Ti6AgTe2 (P-62m)

This crystal was modelled from Ti6CuTe2 (P-62m) by replacing Cu by Ag.

Structure relaxed by r2SCAN in our DFT code. Relaxed separately: the hybrid HSE06 (our DFT code) and PBEsol (our DFT code).

Computing times, on virtual CPUs of a shared AMD EPYC server
Method | k-points | One run
r2SCAN (our DFT code) | 5×5×9 | 59 s on 1 CPU
PBEsol (our DFT code) | 5×5×9 | 41 s on 1 CPU
SCAN (VASP) | 5×5×9 | not given
HSE06 (our DFT code) | 5×5×9 | 1.8 min on 6 CPUs
One run is the wall time to compute the 9-atom cell from scratch, at fixed geometry with those k-points, plus any analysis of its bands, orbitals and charges, which differs between methods.

The resistivity is only the part that phonons cause in a perfect, ordered crystal, by the Boltzmann equation with harmonic phonons and no thermal expansion. In tests, half of 74 compounds measured 1.1 to 2 times r2SCAN's value, or 1.2 to 2.1 times PBEsol's, in part from their defects. A quarter measured more, carbides often several times as much, and a few about a third less than was computed. The mean over directions is the inverse of the mean conductivity, and is near a polycrystal's value. HSE06 tends to make a metal's bands too wide and its moments too large, so a GGA is often nearer to measurement. The density of states is a broadened average over interpolated bands, and can be 20% or more from the value at the Fermi level itself. A review of the runs doubts the density of states, as the average over energy may be far from the value at the Fermi level itself, and can even change the other way.

The crystal is hexagonal (P-62m). Its primitive cell in extended XYZ format, in Å:
9
Lattice="7.2166 0 0 -3.6083 6.2498 0 0 0 3.6663" pbc="T T T"
Ti 2.952 0 0
Ti 2.132 3.693 0
Ti -1.476 2.557 0
Ti 5.399 0 1.833
Ti 0.909 1.574 1.833
Ti -2.7 4.676 1.833
Ag 0 0 0
Te 0 4.167 1.833
Te 3.608 2.083 1.833

Formation energy (eV/atom): r2SCAN gives −0.290, HSE06 gives −0.281, PBEsol gives −0.302
Volume per atom (Å³): r2SCAN gives 18.37, HSE06 gives 18.11, PBEsol gives 17.86
Resistivity from phonons at 300 K (mean over directions), in μΩ cm: r2SCAN gives 67.5, PBEsol gives 75.8
Bulk modulus (GPa): PBEsol gives 126
Density of states at E_F (states/eV per atom): r2SCAN gives 0.66, HSE06 gives 0.35, PBEsol gives 0.83

It has no band gap in r2SCAN, and the states at the Fermi level are mainly Ti d. It has none in HSE06 either.

At 0 K, r2SCAN finds no imaginary vibration in a supercell of 144 atoms.